Relaxed structures: Ba2ZrTiO6

One point defect at a time was put into Ba2ZrTiO6: Ti vacancy; Zr vacancy. The perfect cell has 40 atoms. Its lattice was held, and the atoms relaxed.

Ba2ZrTiO6 (Fm-3m), relaxed in LDA (VASP):
{"group": "Fm-3m", "cell": {"a": 8.104}, "sites": [["Ba", "8c", 0.25, 0.25, 0.25], ["O", "24e", 0, 0, 0.2426], ["Ti", "4a", 0, 0, 0], ["Zr", "4b", 0, 0, 0.5]]}

A neutral Ti vacancy in Ba2ZrTiO6 (Fm-3m), 40-atom cell, spin-polarized, relaxed in LDA (VASP):
{"group": "Pm-3m", "cell": {"a": 8.104}, "sites": [["Ba", "8g", 0.2443, 0.2443, 0.2443], ["O", "6e", 0, 0, 0.2559], ["O", "6f", 0.2423, 0.5, 0.5], ["O", "12h", 0, 0.2589, 0.5], ["Ti", "3c", 0, 0.5, 0.5], ["Zr", "1b", 0.5, 0.5, 0.5], ["Zr", "3d", 0, 0, 0.5]]}

A neutral Zr vacancy in Ba2ZrTiO6 (Fm-3m), 40-atom cell, spin-polarized, relaxed in LDA (VASP):
{"group": "Pm-3m", "cell": {"a": 8.104}, "sites": [["Ba", "8g", 0.2402, 0.2402, 0.2402], ["O", "6e", 0, 0, 0.2701], ["O", "6f", 0.2573, 0.5, 0.5], ["O", "12h", 0, 0.2439, 0.5], ["Ti", "1b", 0.5, 0.5, 0.5], ["Ti", "3d", 0, 0, 0.5], ["Zr", "3c", 0, 0.5, 0.5]]}
